Relaxed structures: In5Ga3As5Sb3

One point defect at a time was put into In5Ga3As5Sb3: As-on-Ga antisite (site 2 of 3); As-on-Sb antisite (site 1 of 3); In interstitial. The perfect cell has 48 atoms. Its lattice was held, and the atoms relaxed.

In5Ga3As5Sb3 (Cm), relaxed in r2SCAN:
{"group": "Cm", "cell": {"a": 7.494, "b": 4.326, "c": 28.552, "beta": 95.02}, "sites": [["As", "2a", 0.0015, 0, 0.0047], ["As", "2a", 0.2465, 0.5, 0.2395], ["As", "2a", 0.2515, 0, 0.7545], ["As", "2a", 0.3764, 0, 0.1292], ["As", "2a", 0.4969, 0, 0.4906], ["Ga", "2a", 0.1556, 0, 0.4666], ["Ga", "2a", 0.1603, 0.5, 0.9812], ["Ga", "2a", 0.4052, 0, 0.2156], ["In", "2a", 0.0278, 0.5, 0.5831], ["In", "2a", 0.0327, 0, 0.0982], ["In", "2a", 0.2773, 0.5, 0.3319], ["In", "2a", 0.2823, 0, 0.8469], ["In", "2a", 0.4077, 0.5, 0.7233], ["Sb", "2a", 0.1244, 0, 0.3732], ["Sb", "2a", 0.1291, 0.5, 0.8874], ["Sb", "2a", 0.3748, 0.5, 0.6241]]}

In5Ga3As5Sb3 (Cm), relaxed in PBEsol:
{"group": "Cm", "cell": {"a": 7.462, "b": 4.308, "c": 28.431, "beta": 95.02}, "sites": [["As", "2a", 0.0015, 0, 0.0045], ["As", "2a", 0.2465, 0.5, 0.2394], ["As", "2a", 0.2514, 0, 0.7544], ["As", "2a", 0.3764, 0, 0.1292], ["As", "2a", 0.4969, 0, 0.4904], ["Ga", "2a", 0.1556, 0, 0.4668], ["Ga", "2a", 0.1604, 0.5, 0.9814], ["Ga", "2a", 0.4053, 0, 0.2159], ["In", "2a", 0.0277, 0.5, 0.583], ["In", "2a", 0.0327, 0, 0.0981], ["In", "2a", 0.2773, 0.5, 0.3318], ["In", "2a", 0.2823, 0, 0.8469], ["In", "2a", 0.4077, 0.5, 0.7233], ["Sb", "2a", 0.1245, 0, 0.3733], ["Sb", "2a", 0.1292, 0.5, 0.8875], ["Sb", "2a", 0.3748, 0.5, 0.6241]]}

In5Ga3As5Sb3 (Cm), relaxed in HSE06:
{"group": "Cm", "cell": {"a": 7.497, "b": 4.328, "c": 28.552, "beta": 95.02}, "sites": [["As", "2a", 0.0027, 0.5, 0.5083], ["As", "2a", 0.1238, 0.5, 0.8711], ["As", "2a", 0.2485, 0.5, 0.2457], ["As", "2a", 0.2533, 0, 0.7592], ["As", "2a", 0.4986, 0.5, 0.9953], ["Ga", "2a", 0.0949, 0.5, 0.7844], ["Ga", "2a", 0.3404, 0, 0.0207], ["Ga", "2a", 0.3445, 0.5, 0.5345], ["In", "2a", 0.092, 0, 0.2766], ["In", "2a", 0.2167, 0.5, 0.1532], ["In", "2a", 0.2221, 0, 0.6666], ["In", "2a", 0.4674, 0.5, 0.902], ["In", "2a", 0.4711, 0, 0.4156], ["Sb", "2a", 0.1259, 0, 0.3757], ["Sb", "2a", 0.3713, 0, 0.1138], ["Sb", "2a", 0.3769, 0.5, 0.6273]]}

A neutral As-on-Ga antisite (site 2 of 3) in In5Ga3As5Sb3 (Cm), 48-atom cell, relaxed in r2SCAN:
48
Lattice="0 -7.4935 0 -6.4896 -3.7468 0 2.1632 -1.2489 -28.4425" pbc="T T T"
Ga -4.326 -9.993 -27.904
Ga -2.161 -6.244 -27.904
Ga -0.002 -2.497 -27.904
Sb -4.326 -9.996 -25.236
Sb -2.159 -6.243 -25.236
Sb -0.005 -2.495 -25.236
In -4.327 -7.493 -24.1
In 0.001 -7.493 -24.078
In -2.163 -3.748 -24.078
As -4.327 -7.493 -21.468
As 0 -7.493 -21.444
As -2.163 -3.747 -21.444
In -2.17 -8.738 -20.562
In -4.327 -5.004 -20.562
In 0.007 -4.992 -20.562
Sb -2.184 -8.73 -17.734
Sb -4.327 -5.019 -17.733
Sb 0.02 -4.983 -17.733
In -4.327 -10.021 -16.564
In -2.138 -6.23 -16.564
In -0.027 -2.482 -16.563
As -4.326 -10.185 -13.941
As -1.996 -6.148 -13.941
As -0.168 -2.401 -13.94
As -4.325 -7.494 -13.348
Ga 0 -7.493 -13.233
Ga -2.164 -3.746 -13.233
Sb -4.325 -7.494 -10.67
Sb 0 -7.493 -10.602
Sb -2.163 -3.747 -10.602
In -2.157 -8.746 -9.461
In -4.326 -4.991 -9.461
In -0.004 -4.998 -9.461
As -2.173 -8.737 -6.832
As -4.326 -5.008 -6.833
As 0.011 -4.99 -6.833
Ga -4.326 -9.994 -6.145
Ga -2.161 -6.243 -6.145
Ga -0.002 -2.497 -6.145
As -4.326 -9.995 -3.684
As -2.16 -6.243 -3.684
As -0.003 -2.496 -3.685
In -4.326 -7.494 -2.802
In 0 -7.494 -2.794
In -2.163 -3.747 -2.794
As -4.327 -7.493 -0.141
As 0 -7.495 -0.136
As -2.162 -3.746 -0.136

A neutral As-on-Ga antisite (site 2 of 3) in In5Ga3As5Sb3 (Cm), 48-atom cell, relaxed in PBEsol:
48
Lattice="0 -7.4621 0 -6.4624 -3.731 0 2.1541 -1.2437 -28.3222" pbc="T T T"
Ga -4.308 -9.951 -27.789
Ga -2.152 -6.218 -27.789
Ga -0.002 -2.486 -27.789
Sb -4.308 -9.955 -25.132
Sb -2.149 -6.216 -25.132
Sb -0.006 -2.484 -25.131
In -4.309 -7.462 -23.997
In 0.001 -7.462 -23.975
In -2.154 -3.732 -23.975
As -4.309 -7.462 -21.377
As 0 -7.462 -21.353
As -2.154 -3.731 -21.353
In -2.161 -8.702 -20.476
In -4.308 -4.982 -20.474
In 0.007 -4.971 -20.474
Sb -2.175 -8.694 -17.662
Sb -4.309 -4.999 -17.661
Sb 0.02 -4.962 -17.661
In -4.308 -9.978 -16.495
In -2.129 -6.204 -16.495
In -0.026 -2.472 -16.493
As -4.308 -10.125 -13.88
As -2.002 -6.131 -13.88
As -0.153 -2.399 -13.878
As -4.307 -7.463 -13.295
Ga 0 -7.462 -13.184
Ga -2.155 -3.731 -13.184
Sb -4.307 -7.463 -10.625
Sb 0 -7.462 -10.56
Sb -2.154 -3.731 -10.56
In -2.15 -8.708 -9.419
In -4.308 -4.971 -9.419
In -0.003 -4.977 -9.419
As -2.164 -8.7 -6.799
As -4.308 -4.987 -6.8
As 0.01 -4.969 -6.8
Ga -4.308 -9.954 -6.124
Ga -2.15 -6.216 -6.124
Ga -0.003 -2.485 -6.125
As -4.308 -9.953 -3.667
As -2.151 -6.216 -3.667
As -0.003 -2.486 -3.668
In -4.308 -7.462 -2.787
In 0 -7.463 -2.777
In -2.154 -3.731 -2.777
As -4.309 -7.461 -0.135
As 0 -7.463 -0.128
As -2.153 -3.73 -0.128

A neutral As-on-Ga antisite (site 2 of 3) in In5Ga3As5Sb3 (Cm), 48-atom cell, relaxed in HSE06:
48
Lattice="0 -7.497 0 -6.4926 -3.7485 0 2.1642 -1.2495 -28.4421" pbc="T T T"
Ga -4.327 -9.997 -27.874
Ga -2.162 -6.248 -27.874
Ga -0.001 -2.498 -27.874
Sb -4.33 -9.998 -25.21
Sb -2.163 -6.245 -25.21
Sb -0.006 -2.496 -25.21
In -4.323 -7.5 -24.084
In 0.006 -7.5 -24.068
In -2.159 -3.752 -24.068
As -4.33 -7.496 -21.451
As -0.001 -7.496 -21.433
As -2.166 -3.748 -21.433
In -2.17 -8.743 -20.551
In -4.329 -5.004 -20.551
In 0.005 -4.995 -20.551
Sb -2.187 -8.734 -17.727
Sb -4.333 -5.017 -17.728
Sb 0.014 -4.985 -17.728
In -4.325 -10.024 -16.573
In -2.138 -6.236 -16.573
In -0.019 -2.488 -16.573
As -4.33 -10.158 -13.943
As -2.025 -6.165 -13.943
As -0.141 -2.417 -13.943
As -4.328 -7.498 -13.36
Ga -0.001 -7.497 -13.251
Ga -2.164 -3.747 -13.251
Sb -4.327 -7.498 -10.68
Sb -0.002 -7.494 -10.613
Sb -2.167 -3.748 -10.613
In -2.154 -8.752 -9.495
In -4.329 -4.993 -9.497
In -0.005 -5 -9.497
As -2.174 -8.741 -6.859
As -4.329 -5.01 -6.861
As 0.01 -4.992 -6.861
Ga -4.329 -9.998 -6.146
Ga -2.162 -6.246 -6.146
Ga -0.002 -2.498 -6.145
As -4.329 -9.999 -3.679
As -2.162 -6.246 -3.679
As -0.003 -2.497 -3.679
In -4.329 -7.497 -2.799
In 0 -7.497 -2.791
In -2.164 -3.748 -2.791
As -4.329 -7.497 -0.14
As 0.001 -7.498 -0.135
As -2.163 -3.748 -0.135

A neutral As-on-Ga antisite (site 2 of 3) in In5Ga3As5Sb3 (Cm), 48-atom cell, relaxed in LC-ωPBE:
48
Lattice="0 -7.3113 0 -6.3318 -3.6557 0 2.1106 -1.2186 -27.9313" pbc="T T T"
Ga -4.221 -9.75 -27.321
Ga -2.109 -6.093 -27.321
Ga -0.003 -2.436 -27.32
Sb -4.222 -9.753 -24.742
Sb -2.107 -6.09 -24.742
Sb -0.002 -2.436 -24.742
In -4.22 -7.312 -23.642
In -0.001 -7.312 -23.624
In -2.111 -3.654 -23.624
As -4.221 -7.312 -21.067
As 0 -7.312 -21.046
As -2.11 -3.656 -21.046
In -2.117 -8.526 -20.166
In -4.221 -4.882 -20.167
In 0.007 -4.871 -20.167
Sb -2.129 -8.519 -17.411
Sb -4.221 -4.895 -17.412
Sb 0.017 -4.864 -17.412
In -4.222 -9.775 -16.289
In -2.088 -6.079 -16.289
In -0.023 -2.424 -16.29
As -4.221 -9.937 -13.708
As -1.947 -5.998 -13.708
As -0.163 -2.343 -13.709
As -4.221 -7.312 -13.173
Ga 0 -7.312 -13.018
Ga -2.11 -3.655 -13.018
Sb -4.223 -7.31 -10.531
Sb 0 -7.314 -10.43
Sb -2.108 -3.654 -10.43
In -2.115 -8.527 -9.35
In -4.219 -4.876 -9.351
In 0.002 -4.876 -9.351
As -2.122 -8.523 -6.755
As -4.221 -4.887 -6.756
As 0.012 -4.868 -6.756
Ga -4.221 -9.752 -6.029
Ga -2.108 -6.091 -6.029
Ga -0.002 -2.436 -6.03
As -4.221 -9.752 -3.613
As -2.108 -6.091 -3.613
As -0.003 -2.435 -3.615
In -4.222 -7.311 -2.739
In 0 -7.312 -2.73
In -2.11 -3.655 -2.73
As -4.222 -7.311 -0.133
As 0 -7.312 -0.128
As -2.11 -3.655 -0.128

A neutral As-on-Sb antisite (site 1 of 3) in In5Ga3As5Sb3 (Cm), 48-atom cell, relaxed in r2SCAN:
48
Lattice="0 -7.4935 0 -6.4896 -3.7468 0 2.1632 -1.2489 -28.4425" pbc="T T T"
Ga -4.326 -9.992 -27.855
Ga -2.163 -6.245 -27.855
Ga 0.001 -2.498 -27.752
Sb -4.327 -9.991 -25.21
Sb -2.164 -6.244 -25.21
As -0.001 -2.498 -25.24
In 0 -7.614 -24.178
In -4.431 -7.433 -24.179
In -2.059 -3.686 -24.178
As -4.34 -7.485 -21.528
As 0 -7.51 -21.528
As -2.148 -3.739 -21.528
In -2.169 -8.739 -20.636
In -4.32 -4.993 -20.637
In 0.001 -5.003 -20.637
Sb -2.17 -8.738 -17.795
Sb -4.32 -4.992 -17.795
Sb -0.001 -5.003 -17.795
In -4.327 -9.991 -16.609
In -2.164 -6.244 -16.609
In 0 -2.498 -16.628
As -4.327 -9.991 -13.97
As -2.163 -6.244 -13.97
As 0 -2.498 -13.983
Ga -4.328 -7.493 -13.282
Ga 0 -7.496 -13.282
Ga -2.161 -3.745 -13.282
Sb -4.327 -7.493 -10.616
Sb -0.001 -7.495 -10.616
Sb -2.162 -3.745 -10.616
In -2.164 -8.742 -9.43
In -4.326 -4.995 -9.434
In 0 -4.997 -9.434
As -2.163 -8.742 -6.792
As -4.326 -4.996 -6.798
As 0 -4.996 -6.798
Ga -4.328 -9.993 -6.089
Ga -2.163 -6.242 -6.089
Ga 0.002 -2.499 -6.089
As -4.334 -9.996 -3.63
As -2.163 -6.236 -3.63
As 0.007 -2.502 -3.63
In -4.315 -7.5 -2.736
In -0.012 -7.5 -2.736
In -2.163 -3.733 -2.736
As -4.316 -7.499 -0.079
As -0.009 -7.499 -0.078
As -2.163 -3.736 -0.078

A neutral As-on-Sb antisite (site 1 of 3) in In5Ga3As5Sb3 (Cm), 48-atom cell, relaxed in PBEsol:
48
Lattice="0 -7.4621 0 -6.4624 -3.731 0 2.1541 -1.2437 -28.3222" pbc="T T T"
Ga -4.308 -9.949 -27.753
Ga -2.154 -6.218 -27.753
Ga 0 -2.487 -27.653
Sb -4.309 -9.949 -25.111
Sb -2.154 -6.218 -25.111
As 0 -2.487 -25.142
In 0 -7.583 -24.082
In -4.413 -7.402 -24.082
In -2.05 -3.671 -24.082
As -4.322 -7.454 -21.442
As 0 -7.478 -21.442
As -2.14 -3.723 -21.442
In -2.16 -8.702 -20.555
In -4.302 -4.971 -20.556
In 0 -4.982 -20.556
Sb -2.163 -8.701 -17.727
Sb -4.301 -4.97 -17.727
Sb -0.001 -4.983 -17.727
In 0 -2.487 -16.556
In -4.309 -9.949 -16.532
In -2.154 -6.218 -16.532
As -4.309 -9.949 -13.904
As -2.154 -6.218 -13.904
As 0 -2.487 -13.92
Ga -4.31 -7.461 -13.228
Ga -0.001 -7.465 -13.228
Ga -2.152 -3.729 -13.228
Sb -4.309 -7.461 -10.571
Sb -0.002 -7.466 -10.571
Sb -2.151 -3.728 -10.571
In -2.157 -8.704 -9.37
In -4.305 -4.973 -9.378
In 0 -4.978 -9.378
As -4.308 -4.974 -6.756
As 0 -4.975 -6.756
As -2.155 -8.706 -6.747
Ga -4.31 -9.951 -6.072
Ga -2.154 -6.216 -6.072
Ga 0.003 -2.489 -6.074
As -4.316 -9.954 -3.614
As -2.154 -6.209 -3.614
As 0.009 -2.492 -3.615
In -4.296 -7.469 -2.719
In -0.011 -7.469 -2.719
In -2.153 -3.717 -2.719
As -4.299 -7.467 -0.067
As -0.01 -7.468 -0.067
As -2.154 -3.72 -0.067

A neutral As-on-Sb antisite (site 1 of 3) in In5Ga3As5Sb3 (Cm), 48-atom cell, relaxed in HSE06:
48
Lattice="0 -7.497 0 -6.4926 -3.7485 0 2.1642 -1.2495 -28.4421" pbc="T T T"
Ga -4.329 -9.996 -27.82
Ga -2.165 -6.247 -27.82
Ga -0.001 -2.499 -27.723
Sb -4.327 -9.997 -25.182
Sb -2.163 -6.249 -25.182
As 0.002 -2.5 -25.214
In 0.002 -7.617 -24.159
In -4.43 -7.438 -24.158
In -2.06 -3.69 -24.159
As -4.341 -7.49 -21.512
As 0.001 -7.514 -21.512
As -2.149 -3.741 -21.512
In -2.168 -8.744 -20.622
In -4.321 -4.995 -20.622
In 0.001 -5.005 -20.622
Sb -2.168 -8.744 -17.792
Sb -4.318 -4.996 -17.793
Sb 0.003 -5.008 -17.793
In -0.006 -2.496 -16.662
In -4.335 -9.992 -16.641
In -2.171 -6.244 -16.641
As -4.329 -9.996 -13.998
As -2.164 -6.247 -13.998
As 0 -2.499 -14.012
Ga -4.331 -7.495 -13.263
Ga -0.002 -7.499 -13.263
Ga -2.164 -3.745 -13.263
Sb -4.322 -7.501 -10.609
Sb 0.002 -7.502 -10.609
Sb -2.159 -3.748 -10.609
In -2.168 -8.744 -9.467
In -4.332 -4.996 -9.476
In -0.004 -4.996 -9.476
As -2.164 -8.746 -6.825
As -4.328 -4.998 -6.834
As 0 -4.998 -6.834
Ga -4.332 -9.997 -6.095
Ga -2.165 -6.244 -6.095
Ga 0.002 -2.5 -6.095
As -4.336 -10 -3.626
As -2.164 -6.239 -3.626
As 0.008 -2.503 -3.627
In -4.317 -7.504 -2.735
In -0.011 -7.504 -2.736
In -2.164 -3.736 -2.736
As -4.32 -7.502 -0.077
As -0.01 -7.502 -0.077
As -2.165 -3.737 -0.077

A neutral As-on-Sb antisite (site 1 of 3) in In5Ga3As5Sb3 (Cm), 48-atom cell, relaxed in LC-ωPBE:
48
Lattice="0 -7.3113 0 -6.3318 -3.6557 0 2.1106 -1.2186 -27.9313" pbc="T T T"
Ga -4.221 -9.748 -27.319
Ga -2.111 -6.093 -27.319
Ga 0 -2.437 -27.222
As 0.001 -2.437 -24.77
Sb -4.221 -9.749 -24.74
Sb -2.11 -6.093 -24.74
In 0 -7.428 -23.713
In -4.321 -7.254 -23.713
In -2.01 -3.598 -23.713
As -4.236 -7.303 -21.127
As -0.001 -7.329 -21.127
As -2.096 -3.646 -21.127
In -2.118 -8.526 -20.232
In -4.214 -4.87 -20.233
In 0 -4.883 -20.233
Sb -2.117 -8.526 -17.471
Sb -4.215 -4.871 -17.473
Sb 0 -4.881 -17.473
In 0 -2.437 -16.359
In -4.222 -9.749 -16.34
In -2.111 -6.092 -16.34
As 0.001 -2.437 -13.755
As -4.222 -9.749 -13.743
As -2.111 -6.092 -13.743
Ga -4.221 -7.311 -13.022
Ga -0.001 -7.314 -13.022
Ga -2.109 -3.654 -13.022
Sb -4.218 -7.313 -10.424
Sb -0.004 -7.314 -10.424
Sb -2.11 -3.651 -10.424
In -2.111 -8.53 -9.298
In -4.221 -4.874 -9.312
In 0 -4.875 -9.312
As -2.111 -8.53 -6.7
As -4.221 -4.874 -6.713
As 0 -4.874 -6.713
Ga -4.224 -9.751 -5.992
Ga -2.11 -6.089 -5.992
Ga 0.004 -2.439 -5.993
As -4.229 -9.753 -3.571
As -2.111 -6.084 -3.571
As 0.008 -2.442 -3.571
In -4.21 -7.318 -2.689
In -0.011 -7.318 -2.689
In -2.11 -3.643 -2.689
As -4.211 -7.317 -0.078
As -0.012 -7.317 -0.078
As -2.111 -3.643 -0.078

A neutral In interstitial in In5Ga3As5Sb3 (Cm), 48-atom cell, relaxed in r2SCAN:
49
Lattice="0 -7.4935 0 -6.4896 -3.7468 0 2.1632 -1.2489 -28.4425" pbc="T T T"
Ga -4.328 -9.99 -27.97
Ga -2.165 -6.244 -27.97
Ga -0.002 -2.497 -27.993
Sb -4.331 -9.992 -25.304
Sb -2.164 -6.24 -25.304
Sb -0.001 -2.497 -25.348
In -4.338 -7.487 -24.223
In -0.005 -7.507 -24.219
In -2.154 -3.735 -24.219
As -0.003 -7.628 -21.57
As -4.444 -7.426 -21.574
As -2.048 -3.677 -21.57
In -2.348 -8.636 -20.69
In -0.002 -5.203 -20.692
In -4.147 -4.89 -20.692
In 0.001 -2.498 -19.367
Sb -2.209 -8.716 -17.73
Sb 0.002 -5.053 -17.728
Sb -4.276 -4.969 -17.728
In -4.325 -9.992 -16.469
In -2.162 -6.246 -16.469
In 0.003 -2.5 -16.346
As -4.324 -9.991 -13.849
As -2.162 -6.246 -13.849
As 0.002 -2.499 -13.754
Ga -4.309 -7.504 -13.147
Ga 0.002 -7.473 -13.148
Ga -2.18 -3.758 -13.148
Sb -4.321 -7.497 -10.528
Sb 0.003 -7.487 -10.529
Sb -2.167 -3.753 -10.529
In -2.157 -8.746 -9.405
In -4.329 -4.999 -9.4
In 0.001 -4.992 -9.4
As -2.16 -8.744 -6.79
As -4.327 -4.997 -6.785
As 0.001 -4.994 -6.785
Ga -4.325 -9.991 -6.131
Ga -2.163 -6.246 -6.131
Ga -0.001 -2.497 -6.127
As -4.325 -9.99 -3.681
As -2.164 -6.247 -3.681
As -0.002 -2.496 -3.677
In -4.329 -7.492 -2.825
In 0.002 -7.491 -2.824
In -2.164 -3.75 -2.824
As -4.329 -7.492 -0.178
As 0.002 -7.491 -0.177
As -2.165 -3.75 -0.177

A neutral In interstitial in In5Ga3As5Sb3 (Cm), 48-atom cell, relaxed in PBEsol:
49
Lattice="0 -7.4621 0 -6.4624 -3.731 0 2.1541 -1.2437 -28.3222" pbc="T T T"
Ga -0.001 -2.487 -27.884
Ga -4.309 -9.949 -27.846
Ga -2.155 -6.218 -27.846
Sb -0.002 -2.486 -25.252
Sb -4.311 -9.949 -25.186
Sb -2.156 -6.216 -25.186
In -4.327 -7.451 -24.107
In -0.003 -7.482 -24.105
In -2.138 -3.718 -24.105
As -0.002 -7.651 -21.469
As -4.472 -7.368 -21.471
As -1.992 -3.635 -21.469
In -2.381 -8.575 -20.587
In -0.002 -5.233 -20.588
In -4.085 -4.844 -20.588
In 0.001 -2.488 -19.326
Sb -2.192 -8.684 -17.663
Sb -4.268 -4.953 -17.663
Sb 0.001 -5.021 -17.663
In -4.307 -9.95 -16.409
In -2.153 -6.219 -16.409
In 0.002 -2.489 -16.282
As -4.307 -9.949 -13.794
As -2.154 -6.219 -13.794
As 0.001 -2.488 -13.689
Ga -4.29 -7.472 -13.104
Ga 0.001 -7.441 -13.105
Ga -2.172 -3.742 -13.105
Sb -4.3 -7.467 -10.491
Sb 0.003 -7.454 -10.491
Sb -2.16 -3.738 -10.491
In -2.146 -8.71 -9.366
In -4.313 -4.979 -9.361
In 0.001 -4.968 -9.361
As -2.151 -8.708 -6.758
As -4.31 -4.977 -6.753
As 0.001 -4.973 -6.753
Ga -4.307 -9.949 -6.114
Ga -2.154 -6.22 -6.114
Ga -0.001 -2.487 -6.107
As -4.305 -9.947 -3.665
As -2.155 -6.222 -3.665
As -0.004 -2.485 -3.659
In -4.312 -7.46 -2.808
In 0.004 -7.458 -2.807
In -2.156 -3.737 -2.807
As -4.311 -7.46 -0.168
As 0.004 -7.459 -0.168
As -2.155 -3.736 -0.168

A neutral In interstitial in In5Ga3As5Sb3 (Cm), 48-atom cell, relaxed in HSE06:
49
Lattice="0 -7.497 0 -6.4926 -3.7485 0 2.1642 -1.2495 -28.4421" pbc="T T T"
Ga -4.327 -9.997 -27.952
Ga -2.163 -6.248 -27.952
Ga 0.001 -2.5 -27.972
Sb -4.328 -9.997 -25.292
Sb -2.163 -6.247 -25.292
Sb 0.001 -2.499 -25.33
In -4.336 -7.492 -24.216
In 0 -7.509 -24.214
In -2.154 -3.743 -24.214
As -0.001 -7.635 -21.572
As -4.449 -7.427 -21.574
As -2.046 -3.679 -21.572
In -2.352 -8.638 -20.682
In 0.001 -5.213 -20.681
In -4.142 -4.891 -20.681
In -0.001 -2.499 -19.376
Sb -2.213 -8.718 -17.725
Sb -0.001 -5.054 -17.724
Sb -4.28 -4.969 -17.724
In -4.328 -9.996 -16.479
In -2.164 -6.248 -16.479
In 0 -2.499 -16.357
As -4.328 -9.996 -13.863
As -2.165 -6.248 -13.863
As 0 -2.499 -13.766
Ga -4.309 -7.508 -13.147
Ga 0.001 -7.476 -13.148
Ga -2.182 -3.76 -13.148
Sb -4.326 -7.499 -10.525
Sb 0 -7.492 -10.526
Sb -2.169 -3.751 -10.526
In -2.162 -8.748 -9.429
In -4.332 -4.999 -9.427
In -0.001 -4.995 -9.427
As -2.163 -8.747 -6.811
As -4.33 -4.999 -6.809
As 0 -4.996 -6.809
Ga -4.328 -9.996 -6.122
Ga -2.164 -6.248 -6.122
Ga 0 -2.499 -6.119
As -4.327 -9.995 -3.671
As -2.164 -6.249 -3.671
As -0.002 -2.498 -3.669
In -4.33 -7.496 -2.817
In 0.002 -7.495 -2.818
In -2.164 -3.751 -2.818
As -4.329 -7.497 -0.177
As 0.001 -7.497 -0.178
As -2.164 -3.749 -0.178
